Crystal record: Pr3NiGe2 (Pnma)

The starting structure is Materials Project mp-1209802.

Method
VASP relaxed the atoms and the lattice in PBE, with PBE PAW potentials (Ni_pv, Ge_d, Pr_3), a 520 eV cutoff, Gaussian smearing of 0.1 eV and 2×6×2 k-points along the computed cell's own vectors. The spins are collinear and spin–orbit coupling is left out, so no moment has an orbital part. An atom's moment is the part within a sphere round it, so the atoms' moments needn't add up to the cell's. In a test, a search of spin orders like the one below ended with antiparallel spins for three in four known antiferromagnets, and with parallel ones for seven in eight ferromagnets.

Computing times, on virtual CPUs of a shared server
Method | k-points | Work | Runs | Total CPU time
PBE (VASP) | 2×6×2 | 1 cell of 24 atoms, relaxed | 4 | 8.6 h
A total includes any relaxation, mostly from another method's geometry, and further runs for band edges, spin states, other properties or references, whose cells and meshes can differ.

The 4f electrons of Pr are frozen in the core, as in Pr³⁺, so no computed moment includes theirs. By Hund's rules the free ion has 3.2 μB, from spin and orbit together, and a crystal's field can lower that. The PBE formation energy is against the pure elements, each relaxed by the same method, and has no fitted corrections. In a test on known compounds, such values lay typically 0.05 eV per atom from measured enthalpies, and over 0.18 in one case of ten. It doesn't show whether the crystal is stable against other compounds.

Structure
The crystal is orthorhombic (Pnma). Its 24-atom cell in extended XYZ format, in Å:
24
Lattice="11.8902 0 0 0 4.3092 0 0 0 11.8013" pbc="T T T"
Ni 1.535 1.077 1.581
Ni 10.355 3.232 10.221
Ni 4.41 3.232 7.481
Ni 7.48 1.077 4.32
Ge 5.655 1.077 8.111
Ge 6.236 3.232 3.69
Ge 0.291 3.232 2.211
Ge 11.6 1.077 9.591
Ge 3.61 1.077 0.075
Ge 8.281 3.232 11.726
Ge 2.336 3.232 5.976
Ge 9.555 1.077 5.825
Pr 0.699 1.077 4.412
Pr 11.192 3.232 7.389
Pr 5.247 3.232 10.313
Pr 6.644 1.077 1.489
Pr 2.56 1.077 8.22
Pr 9.33 3.232 3.581
Pr 3.385 3.232 2.319
Pr 8.505 1.077 9.482
Pr 4.546 1.077 5.227
Pr 7.345 3.232 6.574
Pr 1.399 3.232 11.128
Pr 10.491 1.077 0.673

Spin moments in μB, without the 4f electrons of Pr, in the same order of atoms:
PBE: 0.02 0.02 0.02 0.02 0.00 0.00 0.00 0.00 0.00 0.00 0.00 0.00 0.07 0.07 0.07 0.07 0.09 0.09 0.09 0.09 0.06 0.06 0.06 0.06

Results
Net spin moment of the 24-atom cell, without the 4f electrons of Pr: PBE gives 2.49 μB
Formation energy: PBE gives −0.707 eV/atom
Volume: PBE gives 25.19 Å³ per atom

In PBE the state given has no atom with a moment of 0.1 μB or more, and no gap or one of under 0.1 eV. Its spins started with sizes of 1.5 μB on Ni. The crystal was first relaxed from a start with parallel spins, and two other patterns of signs were then tried at that geometry. The first state is the one given. The nearest other had no atom with a moment of 0.1 μB or more, with a net moment of 0.00 μB for this cell, and lay within 1 meV per atom of Ni of it, above or below. So small a difference leaves the true order open. The relaxation kept the symmetry of the atoms and their starting spins. Any distortions of under 0.02 Å were then averaged out.